Relaxed structures: LaTaO4

In LaTaO4, one La atom in 4 was replaced by Sr, Ba or Hf. All runs used one cell of 24 atoms, in which the atoms and the lattice relaxed.

LaTaO4 (P21/c), relaxed in r2SCAN+rVV10:
{"group": "P2_1/c", "cell": {"a": 7.618, "b": 5.564, "c": 7.803, "beta": 101.46}, "sites": [["La", "4e", 0.1568, 0.2283, 0.4041], ["O", "4e", 0.1174, 0.5164, 0.1682], ["O", "4e", 0.1633, 0.5107, 0.637], ["O", "4e", 0.3331, 0.6658, 0.9483], ["O", "4e", 0.446, 0.0853, 0.7907], ["Ta", "4e", 0.3322, 0.7344, 0.2002]]}

Sr substituting for La in LaTaO4 (P21/c), 1 in 4, spin-polarized, relaxed in r2SCAN:
24
Lattice="0.0357 -5.6438 0.0088 -7.6326 0.0499 0.0409 1.6051 0.0023 -7.6667" pbc="T T T"
O -1.004 -1.817 -7.256
La 0.251 -4.105 -6.902
O -4.973 -5.539 -6.518
O -5.399 -2.916 -6.324
Ta -3.805 -4.121 -6.122
O -2.114 -5.143 -5.958
O -3.077 -2.307 -5.424
Ta -1.418 -1.316 -5.413
O 0.183 -0.093 -5.116
O -0.228 -2.739 -4.871
La -5.481 -1.254 -4.559
O -4.135 -4.626 -4.148
O -1.812 -0.918 -3.424
La -0.532 -4.385 -3.158
O -5.747 -2.827 -2.74
O -6.158 -5.466 -2.515
Ta -4.659 -4.295 -2.273
O -2.801 -3.296 -2.155
Ta -2.232 -1.381 -1.565
O -3.879 -0.444 -1.606
O -0.747 -2.79 -1.307
O -1.022 -0.042 -1.049
Sr -6.172 -1.488 -0.656
O -4.939 -3.793 -0.343

Sr substituting for La in LaTaO4 (P21/c), 1 in 4, spin-polarized, relaxed in PBEsol:
24
Lattice="0.0244 -5.5557 0.0008 -7.6322 0.0338 -0.0249 1.5391 -0.0057 -7.6388" pbc="T T T"
O -1.087 -1.846 -7.25
La 0.235 -4.019 -6.897
O -5.08 -5.462 -6.565
O -5.427 -2.858 -6.343
O -2.154 -5.066 -6.054
Ta -3.864 -4.075 -6.125
O -3.132 -2.292 -5.393
Ta -1.473 -1.284 -5.364
O 0.119 -0.056 -5.101
O -0.244 -2.689 -4.875
La -5.558 -1.243 -4.577
O -4.187 -4.659 -4.228
O -1.82 -0.894 -3.429
La -0.51 -4.27 -3.077
O -5.826 -2.859 -2.82
O -6.192 -5.447 -2.609
Ta -4.623 -4.254 -2.3
O -2.941 -3.232 -2.275
O -3.903 -0.471 -1.64
Ta -2.215 -1.444 -1.546
O -0.679 -2.686 -1.28
O -1.057 -5.547 -1.059
Sr -6.206 -1.484 -0.737
O -4.976 -3.75 -0.408

Sr substituting for La in LaTaO4 (P21/c), 1 in 4, spin-polarized, relaxed in r2SCAN+rVV10:
24
Lattice="0.0431 -5.6288 0.0102 -7.5785 0.0602 0.0487 1.6017 0.0021 -7.6515" pbc="T T T"
O -0.995 -1.811 -7.243
La 0.239 -4.097 -6.898
O -4.935 -5.52 -6.499
O -5.361 -2.9 -6.314
Ta -3.776 -4.102 -6.098
O -2.077 -5.115 -5.95
O -3.061 -2.285 -5.402
Ta -1.398 -1.302 -5.397
O 0.195 -0.083 -5.102
O -0.206 -2.722 -4.863
La -5.43 -1.251 -4.536
O -4.089 -4.607 -4.134
O -1.801 -0.909 -3.418
La -0.513 -4.36 -3.154
O -5.722 -2.823 -2.727
O -6.107 -5.457 -2.505
Ta -4.618 -4.278 -2.254
O -2.763 -3.294 -2.149
Ta -2.207 -1.377 -1.558
O -3.854 -0.44 -1.591
O -0.722 -2.779 -1.296
O -0.996 -0.042 -1.048
Sr -6.116 -1.474 -0.641
O -4.89 -3.77 -0.336

Ba substituting for La in LaTaO4 (P21/c), 1 in 4, spin-polarized, relaxed in r2SCAN:
24
Lattice="-0.1174 -5.7653 -0.0138 -7.6532 -0.1606 0.1669 1.7344 0.0148 -7.6908" pbc="T T T"
O -0.923 -1.941 -7.287
La 0.355 -4.266 -6.904
O -5.145 -5.619 -6.347
O -5.446 -3.06 -6.131
Ta -3.848 -4.255 -5.981
O -2.244 -5.427 -5.882
O -3.068 -2.431 -5.526
Ta -1.313 -1.501 -5.435
O 0.243 -0.333 -5.126
O -0.373 -3.084 -4.912
La -5.216 -1.285 -4.399
O -4.065 -4.747 -4.049
O -1.797 -1.183 -3.435
La -0.917 -4.662 -3.256
O -5.568 -2.819 -2.675
O -6.306 -5.477 -2.56
Ta -4.771 -4.418 -2.173
O -2.871 -3.47 -1.965
O -3.829 -0.536 -1.706
Ta -2.24 -1.549 -1.547
O -0.77 -3.025 -1.347
O -1.023 -0.197 -1.053
Ba -6.16 -1.537 -0.496
O -5.139 -4.111 -0.258

Ba substituting for La in LaTaO4 (P21/c), 1 in 4, spin-polarized, relaxed in PBEsol:
24
Lattice="-0.0038 -5.6226 0.0041 -7.6691 -0.0057 0.0534 1.624 0.0064 -7.6808" pbc="T T T"
O -1.015 -1.84 -7.291
La 0.31 -4.075 -6.919
O -5.17 -5.458 -6.434
O -5.437 -2.908 -6.239
O -2.194 -5.179 -6.022
Ta -3.855 -4.126 -6.032
O -3.101 -2.33 -5.457
Ta -1.406 -1.334 -5.394
O 0.142 -0.101 -5.139
O -0.248 -2.787 -4.907
La -5.523 -1.249 -4.501
O -4.137 -4.704 -4.168
O -1.759 -0.977 -3.441
La -0.561 -4.353 -3.108
O -5.795 -2.888 -2.797
O -6.224 -5.461 -2.63
Ta -4.64 -4.302 -2.231
O -2.983 -3.262 -2.194
O -3.843 -0.474 -1.725
Ta -2.174 -1.465 -1.545
O -0.69 -2.768 -1.295
O -1.047 -0.011 -1.061
Ba -6.162 -1.458 -0.608
O -5.075 -3.953 -0.34

Ba substituting for La in LaTaO4 (P21/c), 1 in 4, spin-polarized, relaxed in r2SCAN+rVV10:
24
Lattice="-0.1236 -5.7578 -0.0192 -7.577 -0.1701 0.1924 1.7431 0.0093 -7.678" pbc="T T T"
O -0.892 -1.947 -7.274
La 0.337 -4.28 -6.908
O -5.086 -5.625 -6.312
O -5.395 -3.065 -6.106
Ta -3.806 -4.249 -5.956
O -2.188 -5.414 -5.865
O -3.028 -2.421 -5.521
Ta -1.266 -1.506 -5.418
O 0.277 -0.34 -5.107
O -0.337 -3.089 -4.904
La -5.116 -1.293 -4.355
O -3.992 -4.726 -4.021
O -1.781 -1.208 -3.431
La -0.939 -4.662 -3.268
O -5.538 -2.819 -2.65
O -6.255 -5.478 -2.547
Ta -4.736 -4.414 -2.149
O -2.835 -3.489 -1.92
O -3.795 -0.549 -1.706
Ta -2.207 -1.563 -1.536
O -0.736 -3.035 -1.345
O -0.993 -0.208 -1.054
Ba -6.087 -1.531 -0.465
O -5.094 -4.113 -0.243

Hf substituting for La in LaTaO4 (P21/c), 1 in 4, relaxed in r2SCAN:
24
Lattice="0.135 -5.439 0.0119 -7.6858 0.187 -0.0897 1.4848 -0.0206 -7.5522" pbc="T T T"
O -1.108 -1.702 -7.148
O -4.803 -0.133 -6.918
La 0.065 -3.83 -6.847
O -5.448 -2.768 -6.5
Ta -3.853 -3.935 -6.137
O -2.121 -4.824 -5.944
O -3.134 -2.216 -5.366
Ta -1.514 -1.162 -5.283
O 0.295 -5.405 -5.049
O -0.223 -2.536 -4.755
La -5.662 -1.183 -4.668
O -4.382 -4.457 -4.269
O -1.917 -0.774 -3.388
La -0.386 -4.154 -2.995
O -5.814 -2.677 -2.752
Ta -4.56 -4.13 -2.286
O -6.347 0.036 -2.339
O -2.835 -3.207 -2.15
O -4.041 -0.469 -1.584
Ta -2.27 -1.332 -1.526
O -0.42 -2.342 -1.251
O -1.1 -5.265 -1.025
Hf -6.242 -1.526 -0.896
O -4.969 -3.279 -0.486

Hf substituting for La in LaTaO4 (P21/c), 1 in 4, relaxed in PBEsol:
24
Lattice="0.137 -5.4052 0.0092 -7.638 0.1898 -0.1135 1.4519 -0.0255 -7.5279" pbc="T T T"
O -1.131 -1.71 -7.128
O -4.801 -0.122 -6.915
La 0.058 -3.802 -6.827
O -5.431 -2.724 -6.519
Ta -3.843 -3.905 -6.135
O -2.109 -4.781 -5.946
O -3.149 -2.185 -5.35
Ta -1.512 -1.149 -5.27
O 0.29 -5.362 -5.034
O -0.221 -2.523 -4.742
La -5.644 -1.175 -4.674
O -4.364 -4.44 -4.278
O -1.919 -0.757 -3.379
La -0.388 -4.13 -2.983
O -5.793 -2.663 -2.771
O -6.329 0.032 -2.367
Ta -4.542 -4.116 -2.302
O -2.81 -3.204 -2.172
O -4.05 -0.492 -1.578
Ta -2.261 -1.336 -1.526
O -0.425 -2.34 -1.251
O -1.095 -5.23 -1.022
Hf -6.193 -1.522 -0.906
O -4.926 -3.255 -0.51

Hf substituting for La in LaTaO4 (P21/c), 1 in 4, relaxed in r2SCAN+rVV10:
24
Lattice="0.1338 -5.4274 0.0106 -7.6357 0.1861 -0.0985 1.4664 -0.0225 -7.5377" pbc="T T T"
O -1.118 -1.708 -7.134
O -4.79 -0.119 -6.914
La 0.061 -3.826 -6.842
O -5.417 -2.743 -6.515
Ta -3.835 -3.923 -6.135
O -2.107 -4.807 -5.937
O -3.136 -2.201 -5.349
Ta -1.506 -1.158 -5.273
O 0.294 -5.393 -5.042
O -0.22 -2.53 -4.747
La -5.617 -1.186 -4.66
O -4.358 -4.449 -4.269
O -1.923 -0.768 -3.383
La -0.397 -4.142 -2.995
O -5.779 -2.675 -2.751
O -6.32 0.035 -2.35
Ta -4.536 -4.131 -2.29
O -2.805 -3.215 -2.161
O -4.042 -0.49 -1.57
Ta -2.258 -1.339 -1.524
O -0.42 -2.342 -1.255
O -1.092 -5.264 -1.024
Hf -6.19 -1.521 -0.896
O -4.916 -3.271 -0.491
